Relaxed structures: Rh2CdSn

Films of Rh2CdSn with (110) faces were cut to different thicknesses. Each has the bulk's composition, and bare surfaces. The in-plane lattice was held at the bulk's, and all atoms relaxed.

Rh2CdSn (Fm-3m), relaxed in PBEsol (GPAW):
{"group": "Fm-3m", "cell": {"a": 6.366}, "sites": [["Cd", "4a", 0, 0, 0], ["Rh", "8c", 0.25, 0.25, 0.25], ["Sn", "4b", 0, 0, 0.5]]}

The (110) surface of Rh2CdSn (Fm-3m), 4.5 Å film, relaxed in PBEsol (GPAW):
8
Lattice="4.5015 0 0 0 6.3661 0 0 0 15.2512" pbc="T T F"
Cd 2.251 3.183 6.208
Sn 2.251 0 6.44
Rh 0 1.515 6.706
Rh 0 4.851 6.706
Rh 2.251 1.668 8.546
Rh 2.251 4.698 8.546
Sn 0 3.183 8.811
Cd 0 0 9.043

The (110) surface of Rh2CdSn (Fm-3m), 6.8 Å film, relaxed in PBEsol (GPAW):
12
Lattice="4.5015 0 0 0 6.3661 0 0 0 17.5024" pbc="T T F"
Cd 2.251 3.183 6.252
Sn 2.251 0 6.492
Rh 0 1.572 6.636
Rh 0 4.794 6.636
Cd 0 0 8.751
Rh 2.251 1.637 8.751
Sn 0 3.183 8.751
Rh 2.251 4.729 8.751
Rh 0 1.572 10.867
Rh 0 4.794 10.867
Sn 2.251 0 11.011
Cd 2.251 3.183 11.251

The (110) surface of Rh2CdSn (Fm-3m), 9.0 Å film, relaxed in PBEsol (GPAW):
16
Lattice="4.5015 0 0 0 6.3661 0 0 0 19.7537" pbc="T T F"
Cd 2.251 3.183 6.225
Sn 2.251 0 6.427
Rh 0 1.561 6.664
Rh 0 4.805 6.664
Rh 2.251 1.594 8.73
Rh 2.251 4.772 8.73
Cd 0 0 8.819
Sn 0 3.183 8.764
Cd 2.251 3.183 10.935
Sn 2.251 0 10.99
Rh 0 1.589 11.024
Rh 0 4.777 11.024
Rh 2.251 1.622 13.09
Rh 2.251 4.744 13.09
Sn 0 3.183 13.327
Cd 0 0 13.529
